KEuHfNbO6 (P4/nmm)

KEuHfNbO6 was derived from NaEuHfWO6 (F-43m) by replacing Na by K, then replacing W by Nb, then rearranging the Hf and Nb atoms into a pattern of space group P4/nmm.

We optimised the atoms and lattice with plane-wave PBEsol, keeping the symmetry. For comparison we relaxed it with the machine-learned potential SevenNet-0.

Computing times, on virtual CPUs of a shared Intel Xeon (Granite Rapids) server
Method | k-points | One run
PBEsol | 6×6×4 | 1.7 min on 8 CPUs
r2SCAN | 6×6×4 | 4.6 min on 4 CPUs
HSEsol | 3×3×2 | 2.4 min on 8 CPUs
SevenNet-0 | n/a | under 1 s on 1 CPU
One run is the wall time to compute the 20-atom cell from scratch, at fixed geometry with those k-points, plus any analysis of its bands, orbitals and charges, which differs between methods.

A machine-learned potential finds that this structure, once disturbed, distorts and gains at least 18 meV per atom. The density of states is a broadened average over interpolated bands, and can be 20% or more from the value at the Fermi level itself. PBEsol often misses the gap of magnetic compounds like this one. PBEsol: Without U the 4f levels lie too near the Fermi level. Bulk KEuHfNbO6 (P4/nmm order) was computed with parallel spins. At its relaxed geometry under PBEsol, one antiparallel start ends within 15 meV per magnetic atom, so the true order is left open.

The crystal is tetragonal (P4/nmm). Its primitive cell in POSCAR format:
KEuHfNbO6
1.0
4.0496 0 4.0496
4.0496 0 -4.0496
0 8.0754 0
O K Eu Hf Nb
12 2 2 2 2
Direct
0.7549 0.7549 0.5
0.2549 0.2549 0
0.2549 0.2549 0.5
0.7549 0.7549 0
0.0049 0.0049 0.2585
0.5049 0.5049 0.7415
0.0049 0.0049 0.7415
0.5049 0.5049 0.2585
0.7549 0.2549 0.5
0.2549 0.7549 0
0.2549 0.7549 0.5
0.7549 0.2549 0
0.5049 0.0049 0.2507
0.0049 0.5049 0.7493
0.5049 0.0049 0.7602
0.0049 0.5049 0.2398
0.0049 0.0049 0
0.5049 0.5049 0
0.5049 0.5049 0.5
0.0049 0.0049 0.5

Method | Formation energy (eV/atom) | Spin moment per atom (μB) | Volume per atom (Å³) | Density of states within 0.4 eV of E_F (states/eV per atom)
PBEsol | −2.974 | 0.68 | 13.24 | 0.34
SevenNet-0 | −2.915 | n/a | 13.82 | n/a

It has no band gap in PBEsol, and the states at the Fermi level are mainly Eu f and Nb d.

At 0 K, SevenNet-0 finds it unstable, with imaginary vibration at the zone centre (down to 147i cm⁻¹). In PBEsol another ordering, of space group F-43m, lies 12 meV/atom lower.